Relaxed structures: CePt4In

Biaxial strain was applied to CePt4In in the (001) plane. Positive strain is tensile. The atoms and the rest of the lattice relaxed, so that the only stress is the imposed one.

CePt4In (F-43m), unstable to distortion according to a learned potential, relaxed in r2SCAN:
{"group": "F-43m", "cell": {"a": 7.622}, "sites": [["Ce", "4a", 0, 0, 0], ["In", "4c", 0.25, 0.25, 0.25], ["Pt", "16e", 0.1244, 0.1244, 0.6244]]}

CePt4In (F-43m), unstable to distortion according to a learned potential, relaxed in PBEsol:
{"group": "F-43m", "cell": {"a": 7.569}, "sites": [["Ce", "4a", 0, 0, 0], ["In", "4c", 0.25, 0.25, 0.25], ["Pt", "16e", 0.1245, 0.1245, 0.6245]]}

CePt4In (F-43m), unstable to distortion according to a learned potential, relaxed in HSE06:
{"group": "F-43m", "cell": {"a": 7.582}, "sites": [["Ce", "4a", 0, 0, 0], ["In", "4d", 0.25, 0.25, 0.75], ["Pt", "16e", 0.1245, 0.1245, 0.3755]]}

CePt4In (F-43m), -2% biaxial strain in the (001) plane, relaxed in r2SCAN:
{"group": "I-4m2", "cell": {"a": 5.282, "c": 7.806}, "sites": [["Ce", "2a", 0, 0, 0], ["In", "2d", 0, 0.5, 0.75], ["Pt", "8i", 0, 0.2485, 0.3751]]}

CePt4In (F-43m), -2% biaxial strain in the (001) plane, relaxed in PBEsol:
{"group": "I-4m2", "cell": {"a": 5.245, "c": 7.747}, "sites": [["Ce", "2a", 0, 0, 0], ["In", "2d", 0, 0.5, 0.75], ["Pt", "8i", 0, 0.2487, 0.3751]]}

CePt4In (F-43m), -2% biaxial strain in the (001) plane, relaxed in HSE06:
{"group": "I-4m2", "cell": {"a": 5.254, "c": 7.761}, "sites": [["Ce", "2a", 0, 0, 0], ["In", "2d", 0, 0.5, 0.75], ["Pt", "8i", 0, 0.2488, 0.3751]]}

CePt4In (F-43m), -1% biaxial strain in the (001) plane, relaxed in r2SCAN:
{"group": "I-4m2", "cell": {"a": 5.335, "c": 7.712}, "sites": [["Ce", "2a", 0, 0, 0], ["In", "2d", 0, 0.5, 0.75], ["Pt", "8i", 0, 0.2486, 0.3754]]}

CePt4In (F-43m), -1% biaxial strain in the (001) plane, relaxed in PBEsol:
{"group": "I-4m2", "cell": {"a": 5.298, "c": 7.656}, "sites": [["Ce", "2a", 0, 0, 0], ["In", "2d", 0, 0.5, 0.75], ["Pt", "8i", 0, 0.2488, 0.3753]]}

CePt4In (F-43m), -1% biaxial strain in the (001) plane, relaxed in HSE06:
{"group": "I-4m2", "cell": {"a": 5.308, "c": 7.669}, "sites": [["Ce", "2a", 0, 0, 0], ["In", "2d", 0, 0.5, 0.75], ["Pt", "8i", 0, 0.2489, 0.3753]]}

CePt4In (F-43m), +1% biaxial strain in the (001) plane, relaxed in r2SCAN:
{"group": "I-4m2", "cell": {"a": 5.443, "c": 7.535}, "sites": [["Ce", "2a", 0, 0, 0], ["In", "2c", 0, 0.5, 0.25], ["Pt", "8i", 0, 0.2491, 0.6242]]}

CePt4In (F-43m), +1% biaxial strain in the (001) plane, relaxed in PBEsol:
{"group": "I-4m2", "cell": {"a": 5.406, "c": 7.485}, "sites": [["Ce", "2a", 0, 0, 0], ["In", "2d", 0, 0.5, 0.75], ["Pt", "8i", 0, 0.2492, 0.3757]]}

CePt4In (F-43m), +1% biaxial strain in the (001) plane, relaxed in HSE06:
{"group": "I-4m2", "cell": {"a": 5.415, "c": 7.498}, "sites": [["Ce", "2a", 0, 0, 0], ["In", "2c", 0, 0.5, 0.25], ["Pt", "8i", 0, 0.2492, 0.6244]]}

CePt4In (F-43m), +2% biaxial strain in the (001) plane, relaxed in r2SCAN:
{"group": "I-4m2", "cell": {"a": 5.497, "c": 7.449}, "sites": [["Ce", "2a", 0, 0, 0], ["In", "2d", 0, 0.5, 0.75], ["Pt", "8i", 0, 0.2494, 0.3761]]}

CePt4In (F-43m), +2% biaxial strain in the (001) plane, relaxed in PBEsol:
{"group": "I-4m2", "cell": {"a": 5.459, "c": 7.402}, "sites": [["Ce", "2a", 0, 0, 0], ["In", "2d", 0, 0.5, 0.75], ["Pt", "8i", 0, 0.2495, 0.376]]}

CePt4In (F-43m), +2% biaxial strain in the (001) plane, relaxed in HSE06:
{"group": "I-4m2", "cell": {"a": 5.469, "c": 7.416}, "sites": [["Ce", "2a", 0, 0, 0], ["In", "2d", 0, 0.5, 0.75], ["Pt", "8i", 0, 0.2494, 0.3758]]}

CePt4In (F-43m), +2% biaxial strain in the (001) plane, other dimensions held, relaxed in r2SCAN:
{"group": "I-4m2", "cell": {"a": 5.497, "c": 7.622}, "sites": [["Ce", "2a", 0, 0, 0], ["In", "2d", 0, 0.5, 0.75], ["Pt", "8i", 0, 0.249, 0.3758]]}

CePt4In (F-43m), +2% biaxial strain in the (001) plane, other dimensions held, relaxed in PBEsol:
{"group": "I-4m2", "cell": {"a": 5.459, "c": 7.569}, "sites": [["Ce", "2a", 0, 0, 0], ["In", "2d", 0, 0.5, 0.75], ["Pt", "8i", 0, 0.2492, 0.3757]]}

CePt4In (F-43m), +2% biaxial strain in the (001) plane, other dimensions held, relaxed in HSE06:
{"group": "I-4m2", "cell": {"a": 5.469, "c": 7.582}, "sites": [["Ce", "2a", 0, 0, 0], ["In", "2d", 0, 0.5, 0.75], ["Pt", "8i", 0, 0.2491, 0.3756]]}
